Relaxed structures: Li11Mg

In Li11Mg, one Li atom in 44 (site 4 of 6) was replaced by Cu, Zn or Cd. All runs used one cell of 48 atoms, in which the atoms and the lattice relaxed.

Li11Mg (P-6m2), relaxed in PBEsol (GPAW):
{"group": "P-6m2", "cell": {"a": 3.09, "c": 29.852}, "sites": [["Li", "1c", "1/3", "2/3", 0], ["Li", "2g", 0, 0, 0.0829], ["Li", "2g", 0, 0, 0.2491], ["Li", "2g", 0, 0, 0.4156], ["Li", "2h", "1/3", "2/3", 0.1659], ["Li", "2h", "1/3", "2/3", 0.3323], ["Mg", "1d", "1/3", "2/3", 0.5]]}

Cu substituting for Li (site 4 of 6) in Li11Mg (P-6m2), 1 in 44, relaxed in PBEsol (GPAW):
{"group": "P-6m2", "cell": {"a": 6.132, "c": 29.531}, "sites": [["Cu", "1a", 0, 0, 0], ["Li", "2g", 0, 0, 0.1613], ["Li", "2g", 0, 0, 0.3298], ["Li", "2h", "1/3", "2/3", 0.0828], ["Li", "2h", "1/3", "2/3", 0.2444], ["Li", "2h", "1/3", "2/3", 0.4145], ["Li", "3j", 0.0062, 0.5031, 0], ["Li", "6n", 0.001, 0.5005, 0.3297], ["Li", "6n", 0.319, 0.1595, 0.075], ["Li", "6n", 0.3337, 0.1668, 0.4143], ["Li", "6n", 0.334, 0.167, 0.2456], ["Li", "6n", 0.5022, 0.0045, 0.1611], ["Mg", "1b", 0, 0, 0.5], ["Mg", "3k", 0.5001, 0.0002, 0.5]]}

Zn substituting for Li (site 4 of 6) in Li11Mg (P-6m2), 1 in 44, relaxed in PBEsol (GPAW):
{"group": "P-6m2", "cell": {"a": 6.135, "c": 29.679}, "sites": [["Li", "2g", 0, 0, 0.164], ["Li", "2g", 0, 0, 0.3312], ["Li", "2h", "1/3", "2/3", 0.084], ["Li", "2h", "1/3", "2/3", 0.2466], ["Li", "2h", "1/3", "2/3", 0.4151], ["Li", "3j", 0.0038, 0.5019, 0], ["Li", "6n", 0.0009, 0.5004, 0.3309], ["Li", "6n", 0.3233, 0.1617, 0.0784], ["Li", "6n", 0.3336, 0.1668, 0.2476], ["Li", "6n", 0.3339, 0.167, 0.4149], ["Li", "6n", 0.5018, 0.0035, 0.1638], ["Mg", "1b", 0, 0, 0.5], ["Mg", "3k", 0.5001, 0.0002, 0.5], ["Zn", "1a", 0, 0, 0]]}

Cd substituting for Li (site 4 of 6) in Li11Mg (P-6m2), 1 in 44, relaxed in PBEsol (GPAW):
{"group": "P-6m2", "cell": {"a": 6.146, "c": 29.777}, "sites": [["Cd", "1a", 0, 0, 0], ["Li", "2g", 0, 0, 0.1656], ["Li", "2g", 0, 0, 0.332], ["Li", "2h", "1/3", "2/3", 0.0839], ["Li", "2h", "1/3", "2/3", 0.248], ["Li", "2h", "1/3", "2/3", 0.4154], ["Li", "3j", 0.0008, 0.5004, 0], ["Li", "6n", 0.0006, 0.5003, 0.3318], ["Li", "6n", 0.3268, 0.1634, 0.0805], ["Li", "6n", 0.3337, 0.1668, 0.2487], ["Li", "6n", 0.3339, 0.1669, 0.4153], ["Li", "6n", 0.5012, 0.0024, 0.1651], ["Mg", "1b", 0, 0, 0.5], ["Mg", "3k", 0.5, 0.0001, 0.5]]}
